Relaxed structures: ZnTiO3

In ZnTiO3, one Zn atom in 8 was replaced by Ga or In. All runs used one cell of 40 atoms, in which the atoms and the lattice relaxed.

ZnTiO3 (R-3), relaxed in vdW-DF2 (VASP):
{"group": "R-3", "cell": {"a": 5.209, "c": 14.335}, "sites": [["O", "18f", 0.0137, 0.6438, 0.9219], ["Ti", "6c", 0, 0, 0.3541], ["Zn", "6c", 0, 0, 0.1359]]}

Ga substituting for Zn in ZnTiO3 (R-3), 1 in 8, spin-polarized, relaxed in r2SCAN (our DFT code):
{"group": "R3", "cell": {"a": 10.136, "c": 13.846}, "sites": [["Ga", "3a", 0, 0, 0.8546], ["O", "9b", 0.0083, 0.3235, 0.0786], ["O", "9b", 0.0086, 0.8229, 0.0801], ["O", "9b", 0.011, 0.8565, 0.75], ["O", "9b", 0.018, 0.6764, 0.5885], ["O", "9b", 0.0188, 0.1761, 0.5875], ["O", "9b", 0.1594, 0.0107, 0.2537], ["O", "9b", 0.1662, 0.4915, 0.5859], ["O", "9b", 0.1749, 0.1564, 0.4123], ["Ti", "3a", 0, 0, 0.3526], ["Ti", "3a", 0, 0, 0.6437], ["Ti", "9b", 0.1667, 0.8321, 0.6872], ["Ti", "9b", 0.1668, 0.3338, 0.9802], ["Zn", "3a", 0, 0, 0.139], ["Zn", "9b", 0.0007, 0.5008, 0.8604], ["Zn", "9b", 0.0019, 0.501, 0.1389]]}

Ga substituting for Zn in ZnTiO3 (R-3), 1 in 8, spin-polarized, relaxed in PBEsol (our DFT code):
{"group": "R3", "cell": {"a": 10.115, "c": 13.808}, "sites": [["Ga", "3a", 0, 0, 0.855], ["O", "9b", 0.0082, 0.3235, 0.0787], ["O", "9b", 0.0086, 0.823, 0.0802], ["O", "9b", 0.011, 0.8563, 0.7497], ["O", "9b", 0.0184, 0.6762, 0.5882], ["O", "9b", 0.0189, 0.1763, 0.5873], ["O", "9b", 0.1592, 0.0105, 0.2537], ["O", "9b", 0.1653, 0.4906, 0.5863], ["O", "9b", 0.1752, 0.1565, 0.4124], ["Ti", "3a", 0, 0, 0.3521], ["Ti", "3a", 0, 0, 0.6437], ["Ti", "9b", 0.1667, 0.8322, 0.6868], ["Ti", "9b", 0.167, 0.8329, 0.9807], ["Zn", "3a", 0, 0, 0.1387], ["Zn", "9b", 0.0006, 0.5008, 0.8607], ["Zn", "9b", 0.0019, 0.5011, 0.1387]]}

Ga substituting for Zn in ZnTiO3 (R-3), 1 in 8, spin-polarized, relaxed in vdW-DF2 (VASP):
{"group": "R3", "cell": {"a": 10.417, "c": 14.311}, "sites": [["Ga", "3a", 0, 0, 0.8575], ["O", "9b", 0.0067, 0.3218, 0.0777], ["O", "9b", 0.0073, 0.8215, 0.0794], ["O", "9b", 0.0115, 0.8555, 0.7481], ["O", "9b", 0.0183, 0.1743, 0.5882], ["O", "9b", 0.0186, 0.6752, 0.5894], ["O", "9b", 0.1607, 0.0121, 0.255], ["O", "9b", 0.1631, 0.4901, 0.5877], ["O", "9b", 0.1735, 0.1551, 0.4111], ["Ti", "3a", 0, 0, 0.3525], ["Ti", "3a", 0, 0, 0.6435], ["Ti", "9b", 0.1661, 0.8322, 0.6873], ["Ti", "9b", 0.1668, 0.3337, 0.9805], ["Zn", "3a", 0, 0, 0.135], ["Zn", "9b", 0.0012, 0.5013, 0.8642], ["Zn", "9b", 0.0024, 0.501, 0.1353]]}

In substituting for Zn in ZnTiO3 (R-3), 1 in 8, spin-polarized, relaxed in r2SCAN (our DFT code):
{"group": "R3", "cell": {"a": 10.195, "c": 13.965}, "sites": [["In", "3a", 0, 0, 0.8574], ["O", "9b", 0.006, 0.3225, 0.0797], ["O", "9b", 0.0064, 0.8238, 0.0792], ["O", "9b", 0.0069, 0.8494, 0.7444], ["O", "9b", 0.019, 0.1751, 0.5861], ["O", "9b", 0.0197, 0.6737, 0.5876], ["O", "9b", 0.1528, 0.4771, 0.5894], ["O", "9b", 0.1577, 0.0075, 0.2545], ["O", "9b", 0.1771, 0.6895, 0.0805], ["Ti", "3a", 0, 0, 0.3501], ["Ti", "3a", 0, 0, 0.6401], ["Ti", "9b", 0.1678, 0.3357, 0.6875], ["Ti", "9b", 0.1688, 0.8283, 0.9825], ["Zn", "3a", 0, 0, 0.1398], ["Zn", "9b", 0, 0.5015, 0.861], ["Zn", "9b", 0.0073, 0.5033, 0.1385]]}

In substituting for Zn in ZnTiO3 (R-3), 1 in 8, spin-polarized, relaxed in PBEsol (our DFT code) (doubtful):
{"group": "R3", "cell": {"a": 10.167, "c": 13.945}, "sites": [["In", "3a", 0, 0, 0.8572], ["O", "9b", 0.0062, 0.849, 0.7437], ["O", "9b", 0.0073, 0.3225, 0.0806], ["O", "9b", 0.0076, 0.8236, 0.079], ["O", "9b", 0.0178, 0.1749, 0.5861], ["O", "9b", 0.0201, 0.674, 0.5872], ["O", "9b", 0.1512, 0.4758, 0.5888], ["O", "9b", 0.1571, 0.0089, 0.2551], ["O", "9b", 0.1753, 0.1549, 0.413], ["Ti", "3a", 0, 0, 0.3513], ["Ti", "3a", 0, 0, 0.6407], ["Ti", "9b", 0.1668, 0.3347, 0.6868], ["Ti", "9b", 0.1681, 0.83, 0.9831], ["Zn", "3a", 0, 0, 0.1392], ["Zn", "9b", 0.0019, 0.5021, 0.8618], ["Zn", "9b", 0.0068, 0.5028, 0.1386]]}

In substituting for Zn in ZnTiO3 (R-3), 1 in 8, spin-polarized, relaxed in vdW-DF2 (VASP):
{"group": "R3", "cell": {"a": 10.468, "c": 14.466}, "sites": [["In", "3a", 0, 0, 0.8573], ["O", "9b", 0.0056, 0.3218, 0.0798], ["O", "9b", 0.0065, 0.822, 0.0784], ["O", "9b", 0.0082, 0.8497, 0.7427], ["O", "9b", 0.0174, 0.1731, 0.5867], ["O", "9b", 0.0196, 0.6725, 0.5886], ["O", "9b", 0.1509, 0.4769, 0.5911], ["O", "9b", 0.1587, 0.0105, 0.2565], ["O", "9b", 0.1736, 0.1535, 0.4112], ["Ti", "3a", 0, 0, 0.3516], ["Ti", "3a", 0, 0, 0.64], ["Ti", "9b", 0.1668, 0.3352, 0.6871], ["Ti", "9b", 0.1681, 0.8308, 0.9827], ["Zn", "3a", 0, 0, 0.1346], ["Zn", "9b", 0.0024, 0.5024, 0.8661], ["Zn", "9b", 0.0069, 0.5033, 0.1345]]}
